Computed properties of W3SnS8 (Imm2)

W3SnS8 was built from Mo3SnS8 (Imm2; itself made from MoS2 by substitution) by replacing Mo by W.

We optimised the atoms and lattice with plane-wave PBE+D3(BJ), keeping the symmetry. For comparison we relaxed it with r2SCAN+D3(BJ)-ATM.

Computing times, on virtual CPUs of a shared Intel Xeon (Granite Rapids) server
Method | k-points | One run
PBE+D3(BJ) | 9×9×9 | 4.6 min on 2 CPUs
r2SCAN+D3(BJ)-ATM | 9×9×9 | 2.1 min on 4 CPUs
One run is the wall time to compute the 12-atom cell from scratch, at fixed geometry with those k-points, plus any analysis of its bands, orbitals and charges, which differs between methods.

A machine-learned potential finds that this structure, once disturbed, distorts and gains at least 13 meV per atom. The density of states is a broadened average over interpolated bands, and can be 20% or more from the value at the Fermi level itself. The formation energy's elemental references include the S8 molecule.

{"space_group": "Imm2 (No. 44)", "abc_angstrom": [3.233, 23.947, 5.807], "angles": [90, 90, 90], "sites": [["S", "4d", 0, 0.0661, 0.6901], ["S", "4d", 0, 0.3136, 0.3336], ["S", "4d", 0, 0.1861, 0.3343], ["S", "4d", 0, 0.4334, 0.6412], ["W", "4d", 0, 0.2502, 0.6655], ["W", "2b", 0, 0.5, 0.3319], ["Sn", "2a", 0, 0, 0.3387]]}

Formation energy (eV/atom): PBE+D3(BJ) gives −0.627, r2SCAN+D3(BJ)-ATM gives −0.650
Volume per atom (Å³): PBE+D3(BJ) gives 18.73, r2SCAN+D3(BJ)-ATM gives 19.47
Density of states within 0.4 eV of E_F (states/eV per atom): PBE+D3(BJ) gives 0.19, r2SCAN+D3(BJ)-ATM gives 0.17

It has no band gap in PBE+D3(BJ), and the states at the Fermi level are mainly W d and S p.